Relaxed structures: Hf3RhCo2

Films of Hf3RhCo2 with (100) faces were cut to different thicknesses. Each has the bulk's composition, and bare surfaces. Indices refer to the conventional cell of the ordered crystal (Cmmm). On the cubic axes of the simpler crystal in which Co and Rh aren't told apart, (100) is of the type {110}. The in-plane lattice was held at the bulk's, and all atoms relaxed.

Hf3RhCo2 (Cmmm), relaxed in PBEsol (VASP):
{"group": "Cmmm", "cell": {"a": 4.478, "b": 13.354, "c": 3.129}, "sites": [["Co", "4j", 0, 0.164, 0.5], ["Hf", "2a", 0, 0, 0], ["Hf", "4i", 0, 0.3275, 0], ["Rh", "2c", 0, 0.5, 0.5]]}

The (100) surface of Hf3RhCo2 (Cmmm), 4.5 Å film, relaxed in r2SCAN (VASP):
12
Lattice="3.1724 0 0 0 13.3915 0 0 0 15.2392" pbc="T T F"
Hf 0 2.376 6.422
Hf 0 11.016 6.422
Rh 1.586 0 6.568
Hf 0 6.696 6.61
Co 1.586 4.479 6.879
Co 1.586 8.912 6.879
Co 1.586 2.216 8.36
Co 1.586 11.175 8.36
Hf 0 0 8.629
Rh 1.586 6.696 8.671
Hf 0 4.32 8.817
Hf 0 9.072 8.817

The (100) surface of Hf3RhCo2 (Cmmm), 4.5 Å film, relaxed in PBEsol (VASP):
12
Lattice="3.1287 0 0 0 13.3546 0 0 0 15.2392" pbc="T T F"
Hf 0 2.358 6.429
Hf 0 10.996 6.429
Rh 1.564 0 6.573
Hf 0 6.677 6.608
Co 1.564 4.472 6.887
Co 1.564 8.882 6.887
Co 1.564 2.205 8.352
Co 1.564 11.15 8.352
Hf 0 0 8.631
Rh 1.564 6.677 8.666
Hf 0 4.319 8.811
Hf 0 9.036 8.811

The (100) surface of Hf3RhCo2 (Cmmm), 6.7 Å film, relaxed in r2SCAN (VASP):
18
Lattice="3.1724 0 0 0 13.3915 0 0 0 17.4784" pbc="T T F"
Hf 0 6.696 6.412
Hf 0 2.338 6.471
Hf 0 11.054 6.471
Rh 1.586 0 6.658
Co 1.586 4.477 6.752
Co 1.586 8.914 6.752
Hf 0 0 8.739
Co 1.586 2.28 8.739
Hf 0 4.443 8.739
Rh 1.586 6.696 8.739
Hf 0 8.949 8.739
Co 1.586 11.112 8.739
Co 1.586 4.477 10.727
Co 1.586 8.914 10.727
Rh 1.586 0 10.82
Hf 0 2.338 11.007
Hf 0 11.054 11.007
Hf 0 6.696 11.066

The (100) surface of Hf3RhCo2 (Cmmm), 6.7 Å film, relaxed in PBEsol (VASP):
18
Lattice="3.1287 0 0 0 13.3546 0 0 0 17.4784" pbc="T T F"
Hf 0 6.677 6.434
Hf 0 2.329 6.494
Hf 0 11.026 6.494
Rh 1.564 0 6.652
Co 1.564 4.469 6.757
Co 1.564 8.886 6.757
Hf 0 0 8.739
Co 1.564 2.259 8.739
Hf 0 4.424 8.739
Rh 1.564 6.677 8.739
Hf 0 8.93 8.739
Co 1.564 11.095 8.739
Co 1.564 4.469 10.721
Co 1.564 8.886 10.721
Rh 1.564 0 10.826
Hf 0 2.329 10.984
Hf 0 6.677 11.044
Hf 0 11.026 10.984

The (100) surface of Hf3RhCo2 (Cmmm), 9.0 Å film, relaxed in r2SCAN (VASP):
24
Lattice="3.1724 0 0 0 13.3915 0 0 0 19.7175" pbc="T T F"
Hf 0 2.432 6.447
Hf 0 10.959 6.447
Rh 1.586 0 6.539
Hf 0 6.696 6.483
Co 1.586 4.518 6.858
Co 1.586 8.874 6.858
Hf 0 0 8.563
Co 1.586 2.258 8.615
Co 1.586 11.134 8.615
Hf 0 4.446 8.814
Rh 1.586 6.696 8.84
Hf 0 8.946 8.814
Rh 1.586 0 10.877
Hf 0 2.25 10.904
Hf 0 11.141 10.904
Co 1.586 4.438 11.103
Co 1.586 8.954 11.103
Hf 0 6.696 11.155
Co 1.586 2.178 12.859
Co 1.586 11.214 12.859
Hf 0 0 13.235
Rh 1.586 6.696 13.178
Hf 0 4.264 13.27
Hf 0 9.128 13.27

The (100) surface of Hf3RhCo2 (Cmmm), 9.0 Å film, relaxed in PBEsol (VASP):
24
Lattice="3.1287 0 0 0 13.3546 0 0 0 19.7175" pbc="T T F"
Rh 1.564 0 6.54
Hf 0 2.406 6.461
Hf 0 6.677 6.512
Hf 0 10.949 6.461
Co 1.564 4.505 6.863
Co 1.564 8.849 6.863
Hf 0 0 8.582
Co 1.564 2.227 8.588
Co 1.564 11.127 8.588
Hf 0 4.42 8.816
Rh 1.564 6.677 8.819
Hf 0 8.935 8.816
Rh 1.564 0 10.898
Hf 0 2.258 10.901
Hf 0 11.097 10.901
Co 1.564 4.45 11.13
Hf 0 6.677 11.135
Co 1.564 8.905 11.13
Co 1.564 2.172 12.855
Co 1.564 11.183 12.855
Hf 0 0 13.206
Rh 1.564 6.677 13.178
Hf 0 4.271 13.257
Hf 0 9.083 13.257
